Relaxed structures: CuFeCl3Br

In CuFeCl3Br, one Fe atom in 4 was replaced by Mn or Ni. All runs used one cell of 24 atoms, in which the atoms and the lattice relaxed.

CuFeCl3Br (P1), spin-polarized, relaxed in r2SCAN:
24
Lattice="5.4833 5.5342 -0.0007 5.5107 -5.5614 0.0069 -0.0313 5.3337 -10.3747" pbc="T T T"
Cl 6.912 1.019 -9.101
Cl 4.047 4.066 -9.1
Cl 9.544 4.053 -9.097
Cl 6.898 6.567 -9.105
Fe 2.721 5.326 -7.836
Fe 8.218 5.312 -7.833
Br 4.107 1.176 -6.518
Cl 1.48 4.029 -6.527
Cl 6.977 4.015 -6.524
Br 4.093 6.724 -6.521
Cu 8.227 2.649 -5.187
Cu 2.73 2.663 -5.19
Cl 4.179 -1.641 -3.915
Cl 1.315 1.406 -3.914
Cl 6.812 1.393 -3.911
Cl 4.165 3.907 -3.919
Fe 5.499 -2.896 -2.643
Fe 5.485 2.652 -2.647
Br 6.871 -1.498 -1.329
Cl 9.741 1.342 -1.335
Cl 4.244 1.355 -1.338
Br 6.857 4.05 -1.333
Cu 5.494 -0.011 -0.001
Cu 10.991 -0.025 0.002

Mn substituting for Fe in CuFeCl3Br (P1), 1 in 4, spin-polarized, relaxed in r2SCAN:
24
Lattice="5.5674 5.614 -0.0039 5.5931 -5.6394 0.0039 -0.0266 5.4094 -10.2106" pbc="T T T"
Cu 5.535 5.471 -10.166
Cu 5.551 10.965 -10.191
Cl 7.049 1.019 -8.986
Cl 4.076 4.148 -8.984
Cl 9.808 4.039 -8.922
Cl 6.926 6.732 -8.93
Fe 2.765 5.407 -7.709
Mn 8.346 5.37 -7.735
Cl 7.015 3.95 -6.497
Br 4.225 1.257 -6.441
Cl 1.524 4.121 -6.394
Br 4.139 6.796 -6.397
Cu 2.836 2.693 -5.153
Cu 8.292 2.687 -5.146
Cl 4.223 -1.715 -3.87
Cl 1.353 1.485 -3.859
Cl 6.934 1.425 -3.823
Cl 4.222 3.954 -3.847
Fe 5.585 -2.928 -2.595
Fe 5.569 2.693 -2.609
Br 6.92 -1.49 -1.283
Cl 4.311 1.38 -1.331
Cl 9.94 1.353 -1.296
Br 6.958 4.123 -1.344

Mn substituting for Fe in CuFeCl3Br (P1), 1 in 4, spin-polarized, relaxed in PBEsol:
24
Lattice="5.6398 5.7224 -0.0033 5.665 -5.7476 -0.0084 -0.0158 5.5021 -9.7639" pbc="T T T"
Cu 0.02 5.477 -9.721
Cu 5.619 5.529 -9.706
Cl 7.187 1.014 -8.629
Cl 4.121 4.241 -8.615
Cl 10.036 4.206 -8.38
Cl 6.949 6.761 -8.376
Fe 2.814 5.499 -7.37
Mn 8.478 5.466 -7.419
Cl 7.22 3.929 -6.408
Br 4.191 1.348 -6.314
Cl 1.56 4.22 -6.096
Br 4.18 6.865 -6.062
Cu 8.434 2.712 -4.96
Cu 2.835 2.753 -4.949
Cl 4.254 -1.799 -3.728
Cl 6.988 1.509 -3.73
Cl 1.376 1.561 -3.703
Cl 4.273 3.971 -3.716
Fe 5.653 -2.979 -2.491
Fe 5.64 2.745 -2.502
Br 6.997 4.192 -1.257
Br 6.97 -1.502 -1.226
Cl 4.429 1.423 -1.224
Cl 10.116 1.378 -1.218

Ni substituting for Fe in CuFeCl3Br (P1), 1 in 4, spin-polarized, relaxed in r2SCAN:
24
Lattice="5.4701 5.5243 -0.001 5.5003 -5.5544 0.0049 -0.031 5.3241 -10.3451" pbc="T T T"
Cu 10.881 5.255 -10.298
Cu 5.503 5.364 -10.296
Cl 6.895 1.005 -9.086
Cl 4.054 4.065 -9.076
Cl 6.926 6.577 -9.075
Cl 9.49 4.037 -9.047
Fe 2.72 5.316 -7.815
Ni 8.185 5.301 -7.817
Br 4.102 1.124 -6.517
Cl 1.489 4.016 -6.503
Cl 6.952 4.039 -6.52
Br 4.081 6.726 -6.504
Cu 2.771 2.597 -5.229
Cu 8.166 2.688 -5.222
Cl 4.168 -1.641 -3.906
Cl 1.315 1.405 -3.902
Cl 6.807 1.403 -3.908
Cl 4.141 3.882 -3.914
Fe 5.491 -2.891 -2.636
Fe 5.47 2.645 -2.64
Br 6.858 -1.494 -1.322
Cl 4.247 1.334 -1.331
Cl 9.72 1.338 -1.33
Br 6.821 4.052 -1.319

Ni substituting for Fe in CuFeCl3Br (P1), 1 in 4, spin-polarized, relaxed in PBEsol:
24
Lattice="5.4519 5.52 0.0021 5.4675 -5.5357 0.0012 -0.0235 5.3068 -10.1706" pbc="T T T"
Cu 5.489 5.343 -10.125
Cu 10.848 5.253 -10.133
Cl 6.85 0.992 -8.939
Cl 4.046 4.074 -8.932
Cl 9.458 4.051 -8.906
Cl 6.893 6.553 -8.92
Fe 2.715 5.307 -7.683
Ni 8.16 5.294 -7.684
Br 4.074 1.125 -6.403
Cl 1.505 4.004 -6.386
Cl 6.938 4.045 -6.398
Br 4.057 6.721 -6.391
Cu 2.756 2.595 -5.133
Cu 8.137 2.687 -5.129
Cl 6.772 1.422 -3.862
Cl 4.116 3.86 -3.851
Cl 4.132 -1.65 -3.846
Cl 1.309 1.416 -3.85
Fe 5.46 -2.878 -2.594
Fe 5.449 2.643 -2.595
Br 6.813 -1.483 -1.297
Cl 4.25 1.335 -1.297
Cl 9.694 1.345 -1.298
Br 6.785 4.044 -1.287
